Relaxed structures: MgScPtAu

In MgScPtAu, one Au atom in 16 was replaced by Ag or Cd. All runs used one cell of 64 atoms, in which the atoms and the lattice relaxed.

MgScPtAu (F-43m), relaxed in PBEsol:
{"group": "F-43m", "cell": {"a": 6.503}, "sites": [["Au", "4c", 0.25, 0.25, 0.25], ["Mg", "4b", 0, 0, 0.5], ["Pt", "4d", 0.25, 0.25, 0.75], ["Sc", "4a", 0, 0, 0]]}

MgScPtAu (F-43m), relaxed in r2SCAN+D3(BJ)-ATM:
{"group": "F-43m", "cell": {"a": 6.52}, "sites": [["Au", "4c", 0.25, 0.25, 0.25], ["Mg", "4b", 0, 0, 0.5], ["Pt", "4d", 0.25, 0.25, 0.75], ["Sc", "4a", 0, 0, 0]]}

MgScPtAu (F-43m), relaxed in HSE12:
{"group": "F-43m", "cell": {"a": 6.552}, "sites": [["Au", "4c", 0.25, 0.25, 0.25], ["Mg", "4b", 0, 0, 0.5], ["Pt", "4d", 0.25, 0.25, 0.75], ["Sc", "4a", 0, 0, 0]]}

MgScPtAu (F-43m), relaxed in HSE06:
{"group": "F-43m", "cell": {"a": 6.555}, "sites": [["Au", "4c", 0.25, 0.25, 0.25], ["Mg", "4b", 0, 0, 0.5], ["Pt", "4d", 0.25, 0.25, 0.75], ["Sc", "4a", 0, 0, 0]]}

Ag substituting for Au in MgScPtAu (F-43m), 1 in 16, relaxed in r2SCAN:
{"group": "I-43m", "cell": {"a": 13.088}, "sites": [["Ag", "2a", 0, 0, 0], ["Au", "6b", 0, 0, 0.5], ["Au", "24g", 0.0001, 0.2506, 0.2506], ["Mg", "8c", 0.1253, 0.1253, 0.1253], ["Mg", "24g", 0.1248, 0.1248, 0.625], ["Pt", "8c", 0.2498, 0.2498, 0.2498], ["Pt", "12d", 0, 0.25, 0.5], ["Pt", "12e", 0, 0, 0.2477], ["Sc", "8c", 0.1261, 0.1261, 0.8739], ["Sc", "24g", 0.1249, 0.1249, 0.3749]]}

Ag substituting for Au in MgScPtAu (F-43m), 1 in 16, relaxed in PBEsol:
{"group": "I-43m", "cell": {"a": 13.009}, "sites": [["Ag", "2a", 0, 0, 0], ["Au", "6b", 0, 0, 0.5], ["Au", "24g", 0.0002, 0.2505, 0.2505], ["Mg", "8c", 0.1252, 0.1252, 0.1252], ["Mg", "24g", 0.1248, 0.1248, 0.6251], ["Pt", "8c", 0.2498, 0.2498, 0.2498], ["Pt", "12d", 0, 0.25, 0.5], ["Pt", "12e", 0, 0, 0.2482], ["Sc", "8c", 0.126, 0.126, 0.874], ["Sc", "24g", 0.1249, 0.1249, 0.375]]}

Ag substituting for Au in MgScPtAu (F-43m), 1 in 16, relaxed in r2SCAN+D3(BJ)-ATM:
{"group": "I-43m", "cell": {"a": 13.041}, "sites": [["Ag", "2a", 0, 0, 0], ["Au", "6b", 0, 0, 0.5], ["Au", "24g", 0.0001, 0.2506, 0.2506], ["Mg", "8c", 0.1253, 0.1253, 0.1253], ["Mg", "24g", 0.1248, 0.1248, 0.625], ["Pt", "8c", 0.2499, 0.2499, 0.2499], ["Pt", "12d", 0, 0.25, 0.5], ["Pt", "12e", 0, 0, 0.2479], ["Sc", "8c", 0.126, 0.126, 0.874], ["Sc", "24g", 0.1249, 0.1249, 0.3749]]}

Ag substituting for Au in MgScPtAu (F-43m), 1 in 16, relaxed in HSE12:
{"group": "I-43m", "cell": {"a": 13.106}, "sites": [["Ag", "2a", 0, 0, 0], ["Au", "6b", 0, 0, 0.5], ["Au", "24g", 0.0002, 0.2505, 0.2505], ["Mg", "8c", 0.1253, 0.1253, 0.1253], ["Mg", "24g", 0.1248, 0.1248, 0.625], ["Pt", "8c", 0.2499, 0.2499, 0.2499], ["Pt", "12d", 0, 0.25, 0.5], ["Pt", "12e", 0, 0, 0.2487], ["Sc", "8c", 0.1261, 0.1261, 0.8739], ["Sc", "24g", 0.1249, 0.1249, 0.375]]}

Ag substituting for Au in MgScPtAu (F-43m), 1 in 16, relaxed in HSE06:
{"group": "I-43m", "cell": {"a": 13.112}, "sites": [["Ag", "2a", 0, 0, 0], ["Au", "6b", 0, 0, 0.5], ["Au", "24g", 0.0002, 0.2505, 0.2505], ["Mg", "8c", 0.1253, 0.1253, 0.1253], ["Mg", "24g", 0.1248, 0.1248, 0.625], ["Pt", "8c", 0.2499, 0.2499, 0.2499], ["Pt", "12d", 0, 0.25, 0.5], ["Pt", "12e", 0, 0, 0.2484], ["Sc", "8c", 0.1262, 0.1262, 0.8738], ["Sc", "24g", 0.1249, 0.1249, 0.375]]}

Cd substituting for Au in MgScPtAu (F-43m), 1 in 16, relaxed in r2SCAN:
{"group": "I-43m", "cell": {"a": 13.099}, "sites": [["Au", "6b", 0, 0, 0.5], ["Au", "24g", 0.0004, 0.2515, 0.2515], ["Cd", "2a", 0, 0, 0], ["Mg", "8c", 0.1267, 0.1267, 0.1267], ["Mg", "24g", 0.1246, 0.1246, 0.6251], ["Pt", "8c", 0.249, 0.249, 0.249], ["Pt", "12d", 0, 0.25, 0.5], ["Pt", "12e", 0, 0, 0.2456], ["Sc", "8c", 0.1281, 0.1281, 0.8719], ["Sc", "24g", 0.1246, 0.1246, 0.375]]}

Cd substituting for Au in MgScPtAu (F-43m), 1 in 16, relaxed in PBEsol:
{"group": "I-43m", "cell": {"a": 13.02}, "sites": [["Au", "6b", 0, 0, 0.5], ["Au", "24g", 0.0005, 0.2512, 0.2512], ["Cd", "2a", 0, 0, 0], ["Mg", "8c", 0.1265, 0.1265, 0.1265], ["Mg", "24g", 0.1246, 0.1246, 0.6252], ["Pt", "8c", 0.2492, 0.2492, 0.2492], ["Pt", "12d", 0, 0.25, 0.5], ["Pt", "12e", 0, 0, 0.2465], ["Sc", "8c", 0.128, 0.128, 0.872], ["Sc", "24g", 0.1247, 0.1247, 0.3752]]}

Cd substituting for Au in MgScPtAu (F-43m), 1 in 16, relaxed in r2SCAN+D3(BJ)-ATM:
{"group": "I-43m", "cell": {"a": 13.053}, "sites": [["Au", "6b", 0, 0, 0.5], ["Au", "24g", 0.0004, 0.2514, 0.2514], ["Cd", "2a", 0, 0, 0], ["Mg", "8c", 0.1266, 0.1266, 0.1266], ["Mg", "24g", 0.1246, 0.1246, 0.6252], ["Pt", "8c", 0.249, 0.249, 0.249], ["Pt", "12d", 0, 0.25, 0.5], ["Pt", "12e", 0, 0, 0.2458], ["Sc", "8c", 0.128, 0.128, 0.872], ["Sc", "24g", 0.1246, 0.1246, 0.3751]]}

Cd substituting for Au in MgScPtAu (F-43m), 1 in 16, relaxed in HSE12:
{"group": "I-43m", "cell": {"a": 13.117}, "sites": [["Au", "6b", 0, 0, 0.5], ["Au", "24g", 0.0004, 0.2515, 0.2515], ["Cd", "2a", 0, 0, 0], ["Mg", "8c", 0.1266, 0.1266, 0.1266], ["Mg", "24g", 0.1246, 0.1246, 0.625], ["Pt", "8c", 0.249, 0.249, 0.249], ["Pt", "12d", 0, 0.25, 0.5], ["Pt", "12e", 0, 0, 0.2461], ["Sc", "8c", 0.1283, 0.1283, 0.8717], ["Sc", "24g", 0.1245, 0.1245, 0.3751]]}

Cd substituting for Au in MgScPtAu (F-43m), 1 in 16, relaxed in HSE06:
{"group": "I-43m", "cell": {"a": 13.123}, "sites": [["Au", "6b", 0, 0, 0.5], ["Au", "24g", 0.0004, 0.2515, 0.2515], ["Cd", "2a", 0, 0, 0], ["Mg", "8c", 0.1266, 0.1266, 0.1266], ["Mg", "24g", 0.1246, 0.1246, 0.625], ["Pt", "8c", 0.249, 0.249, 0.249], ["Pt", "12d", 0, 0.25, 0.5], ["Pt", "12e", 0, 0, 0.246], ["Sc", "8c", 0.1283, 0.1283, 0.8717], ["Sc", "24g", 0.1245, 0.1245, 0.3751]]}
